Relaxed structures: Co2Pt

Films of Co2Pt with (100) faces were cut to different thicknesses. Each has the bulk's composition, and bare surfaces. Indices refer to the conventional cell of the ordered crystal (C2/m). On the cubic axes of the simpler crystal in which Co and Pt aren't told apart, (100) is of the type {110}. The in-plane lattice was held at the bulk's, and all atoms relaxed.

Co2Pt (C2/m), spin-polarized, relaxed in PBEsol:
{"group": "C2/m", "cell": {"a": 8.123, "b": 3.66, "c": 5.156, "beta": 108.19}, "sites": [["Co", "2a", 0, 0, 0], ["Co", "2c", 0, 0, 0.5], ["Co", "4i", 0.1698, 0.5, 0.8394], ["Pt", "4i", 0.16, 0.5, 0.322]]}

Co2Pt (C2/m), spin-polarized, relaxed in r2SCAN:
{"group": "C2/m", "cell": {"a": 8.189, "b": 3.77, "c": 5.177, "beta": 109.41}, "sites": [["Co", "2a", 0, 0, 0], ["Co", "2c", 0, 0, 0.5], ["Co", "4i", 0.1723, 0.5, 0.84], ["Pt", "4i", 0.1596, 0.5, 0.322]]}

The (100) surface of Co2Pt (C2/m), 3.9 Å film, spin-polarized, relaxed in PBEsol:
6
Lattice="3.6605 0 0 0 5.1562 0 0 0 15.6203" pbc="T T F"
Pt 0 2.599 6.538
Co 0 0.021 6.674
Co 1.83 1.31 7.81
Co 1.83 3.888 7.81
Co 0 2.599 8.946
Pt 0 0.021 9.082

The (100) surface of Co2Pt (C2/m), 3.9 Å film, spin-polarized, relaxed in r2SCAN:
6
Lattice="3.7705 0 0 0 5.1761 0 0 0 15.6203" pbc="T T F"
Co 0 0.021 6.589
Pt 0 2.609 6.556
Co 1.885 1.315 7.81
Co 1.885 3.903 7.81
Co 0 2.609 9.032
Pt 0 0.021 9.064

The (100) surface of Co2Pt (C2/m), 7.7 Å film, spin-polarized, relaxed in PBEsol:
12
Lattice="3.6605 0 0 0 5.1562 0 0 0 19.479" pbc="T T F"
Pt 0 2.579 6.592
Co 0 0.004 6.653
Co 1.83 1.256 7.706
Co 1.83 3.869 7.777
Co 0 2.632 9.107
Pt 0 5.126 9.081
Pt 1.83 1.383 10.398
Co 1.83 3.877 10.372
Co 0 2.639 11.702
Co 0 0.097 11.773
Co 1.83 1.349 12.826
Pt 1.83 3.93 12.887

The (100) surface of Co2Pt (C2/m), 7.7 Å film, spin-polarized, relaxed in r2SCAN:
12
Lattice="3.7705 0 0 0 5.1761 0 0 0 19.479" pbc="T T F"
Pt 0 2.549 6.556
Co 0 5.123 6.681
Co 1.885 1.254 7.685
Co 1.885 3.822 7.781
Co 0 2.619 9.09
Pt 0 5.137 9.114
Pt 1.885 1.397 10.365
Co 1.885 3.915 10.389
Co 0 2.712 11.698
Co 0 0.104 11.794
Co 1.885 1.411 12.798
Pt 1.885 3.985 12.923

The (100) surface of Co2Pt (C2/m), 11.6 Å film, spin-polarized, relaxed in PBEsol:
18
Lattice="3.6605 0 0 0 5.1562 0 0 0 23.3378" pbc="T T F"
Co 0 0.006 6.638
Pt 0 2.582 6.594
Co 1.83 1.254 7.703
Co 1.83 3.872 7.774
Co 0 2.622 9.107
Pt 0 5.127 9.072
Pt 1.83 1.367 10.429
Co 1.83 3.871 10.366
Co 0 0.042 11.669
Co 0 2.62 11.669
Pt 1.83 3.874 12.909
Co 1.83 1.37 12.972
Co 0 2.619 14.231
Pt 0 0.114 14.266
Co 1.83 1.369 15.563
Co 1.83 3.987 15.635
Co 0 0.078 16.7
Pt 0 2.659 16.744

The (100) surface of Co2Pt (C2/m), 11.6 Å film, spin-polarized, relaxed in r2SCAN:
18
Lattice="3.7705 0 0 0 5.1761 0 0 0 23.3378" pbc="T T F"
Pt 0 2.544 6.555
Co 0 5.119 6.643
Co 1.885 1.253 7.671
Co 1.885 3.822 7.78
Co 0 2.615 9.083
Pt 0 5.144 9.078
Pt 1.885 1.378 10.402
Co 1.885 3.909 10.358
Co 0 0.043 11.669
Co 0 2.631 11.669
Pt 1.885 3.883 12.936
Co 1.885 1.352 12.98
Pt 0 0.117 14.26
Co 0 2.646 14.255
Co 1.885 1.439 15.558
Co 1.885 4.008 15.666
Co 0 0.142 16.695
Pt 0 2.717 16.783

The (100) surface of Co2Pt (C2/m), 15.4 Å film, spin-polarized, relaxed in PBEsol:
24
Lattice="3.6605 0 0 0 5.1562 0 0 0 27.1966" pbc="T T F"
Co 0 0.004 6.64
Pt 0 2.579 6.595
Co 1.83 1.252 7.704
Co 1.83 3.867 7.778
Co 0 2.62 9.106
Pt 0 5.125 9.074
Pt 1.83 1.365 10.431
Co 1.83 3.869 10.361
Co 0 0.044 11.673
Co 0 2.617 11.669
Pt 1.83 3.873 12.905
Co 1.83 1.36 12.972
Co 0 2.613 14.225
Pt 0 0.1 14.292
Co 1.83 1.356 15.527
Co 1.83 3.929 15.523
Co 0 0.104 16.836
Pt 0 2.608 16.766
Co 1.83 1.353 18.09
Pt 1.83 4.005 18.123
Co 0 0.106 19.419
Co 0 2.721 19.493
Pt 1.83 1.394 20.601
Co 1.83 3.969 20.557

The (100) surface of Co2Pt (C2/m), 15.4 Å film, spin-polarized, relaxed in r2SCAN:
24
Lattice="3.7705 0 0 0 5.1761 0 0 0 27.1966" pbc="T T F"
Pt 0 2.566 6.55
Co 0 5.141 6.645
Co 1.885 1.275 7.672
Co 1.885 3.841 7.777
Co 0 2.63 9.077
Pt 0 5.161 9.079
Co 1.885 3.919 10.344
Pt 1.885 1.392 10.405
Co 0 0.061 11.671
Co 0 2.636 11.672
Pt 1.885 3.895 12.906
Co 1.885 1.362 12.982
Co 0 2.626 14.215
Pt 0 0.093 14.29
Co 1.885 1.352 15.525
Co 1.885 3.927 15.526
Pt 0 2.596 16.791
Co 0 0.069 16.852
Co 1.885 1.359 18.12
Pt 1.885 4.003 18.117
Co 0 0.147 19.42
Co 0 2.714 19.525
Pt 1.885 1.422 20.646
Co 1.885 4.023 20.551
